Relaxed structures: Cs2VBr6

In Cs2VBr6, one Br atom in 24 was replaced by Se or Te. All runs used one cell of 36 atoms, in which the atoms and the lattice relaxed.

Cs2VBr6 (Fm-3m), spin-polarized, relaxed in r2SCAN:
{"group": "Fm-3m", "cell": {"a": 10.749}, "sites": [["Br", "24e", 0, 0, 0.2319], ["Cs", "8c", 0.25, 0.25, 0.25], ["V", "4a", 0, 0, 0]]}

Cs2VBr6 (Fm-3m), spin-polarized, relaxed in PBEsol:
{"group": "Fm-3m", "cell": {"a": 10.534}, "sites": [["Br", "24e", 0, 0, 0.2343], ["Cs", "8c", 0.25, 0.25, 0.25], ["V", "4a", 0, 0, 0]]}

Se substituting for Br in Cs2VBr6 (Fm-3m), 1 in 24, spin-polarized, relaxed in PBEsol:
{"group": "P4mm", "cell": {"a": 10.554, "c": 10.475}, "sites": [["Br", "1a", 0, 0, 0.7756], ["Br", "1b", 0.5, 0.5, 0.2284], ["Br", "1b", 0.5, 0.5, 0.7579], ["Br", "2c", 0, 0.5, 0.2617], ["Br", "2c", 0, 0.5, 0.7319], ["Br", "4e", 0, 0.2328, 0.0102], ["Br", "4e", 0, 0.2657, 0.4936], ["Br", "4f", 0.2339, 0.5, 0.4995], ["Br", "4f", 0.2659, 0.5, 0.9938], ["Cs", "4d", 0.2427, 0.2427, 0.7497], ["Cs", "4d", 0.2558, 0.2558, 0.2486], ["Se", "1a", 0, 0, 0.2469], ["V", "1a", 0, 0, 0.0388], ["V", "1b", 0.5, 0.5, 0.9899], ["V", "2c", 0, 0.5, 0.4966]]}

Se substituting for Br in Cs2VBr6 (Fm-3m), 1 in 24, spin-polarized, relaxed in HSE06:
{"group": "P4mm", "cell": {"a": 11.23, "c": 10.434}, "sites": [["Br", "1a", 0, 0, 0.7784], ["Br", "1b", 0.5, 0.5, 0.2231], ["Br", "1b", 0.5, 0.5, 0.7559], ["Br", "2c", 0, 0.5, 0.2635], ["Br", "2c", 0, 0.5, 0.729], ["Br", "4e", 0, 0.2248, 0.0198], ["Br", "4e", 0, 0.2766, 0.4925], ["Br", "4f", 0.2227, 0.5, 0.4999], ["Br", "4f", 0.2775, 0.5, 0.9903], ["Cs", "4d", 0.2388, 0.2388, 0.7512], ["Cs", "4d", 0.2616, 0.2616, 0.2492], ["Se", "1a", 0, 0, 0.245], ["V", "1a", 0, 0, 0.0259], ["V", "1b", 0.5, 0.5, 0.9843], ["V", "2c", 0, 0.5, 0.4955]]}

Te substituting for Br in Cs2VBr6 (Fm-3m), 1 in 24, spin-polarized, relaxed in r2SCAN:
{"group": "P4mm", "cell": {"a": 11.096, "c": 10.239}, "sites": [["Br", "1a", 0, 0, 0.7697], ["Br", "1b", 0.5, 0.5, 0.2283], ["Br", "1b", 0.5, 0.5, 0.7493], ["Br", "2c", 0, 0.5, 0.258], ["Br", "2c", 0, 0.5, 0.735], ["Br", "4e", 0, 0.2286, 0.0165], ["Br", "4e", 0, 0.2722, 0.493], ["Br", "4f", 0.227, 0.5, 0.5008], ["Br", "4f", 0.2733, 0.5, 0.9896], ["Cs", "4d", 0.2403, 0.2403, 0.7505], ["Cs", "4d", 0.2615, 0.2615, 0.2484], ["Te", "1a", 0, 0, 0.2735], ["V", "1a", 0, 0, 0.0239], ["V", "1b", 0.5, 0.5, 0.9833], ["V", "2c", 0, 0.5, 0.4956]]}

Te substituting for Br in Cs2VBr6 (Fm-3m), 1 in 24, spin-polarized, relaxed in PBEsol:
{"group": "P4mm", "cell": {"a": 10.637, "c": 10.386}, "sites": [["Br", "1a", 0, 0, 0.7762], ["Br", "1b", 0.5, 0.5, 0.2272], ["Br", "1b", 0.5, 0.5, 0.7529], ["Br", "2c", 0, 0.5, 0.2594], ["Br", "2c", 0, 0.5, 0.7329], ["Br", "4e", 0, 0.2316, 0.0123], ["Br", "4e", 0, 0.2671, 0.4938], ["Br", "4f", 0.2324, 0.5, 0.499], ["Br", "4f", 0.2674, 0.5, 0.9909], ["Cs", "4d", 0.242, 0.242, 0.7499], ["Cs", "4d", 0.2593, 0.2593, 0.2467], ["Te", "1a", 0, 0, 0.2721], ["V", "1a", 0, 0, 0.0398], ["V", "1b", 0.5, 0.5, 0.9857], ["V", "2c", 0, 0.5, 0.4956]]}

Te substituting for Br in Cs2VBr6 (Fm-3m), 1 in 24, spin-polarized, relaxed in HSE06:
{"group": "P4mm", "cell": {"a": 11.323, "c": 10.327}, "sites": [["Br", "1a", 0, 0, 0.7723], ["Br", "1b", 0.5, 0.5, 0.2211], ["Br", "1b", 0.5, 0.5, 0.7493], ["Br", "2c", 0, 0.5, 0.2607], ["Br", "2c", 0, 0.5, 0.7293], ["Br", "4e", 0, 0.2243, 0.0262], ["Br", "4e", 0, 0.2778, 0.4916], ["Br", "4f", 0.221, 0.5, 0.4992], ["Br", "4f", 0.2791, 0.5, 0.9861], ["Cs", "4d", 0.2361, 0.2361, 0.7531], ["Cs", "4d", 0.2651, 0.2651, 0.2465], ["Te", "1a", 0, 0, 0.2789], ["V", "1a", 0, 0, 0.0209], ["V", "1b", 0.5, 0.5, 0.9786], ["V", "2c", 0, 0.5, 0.4939]]}
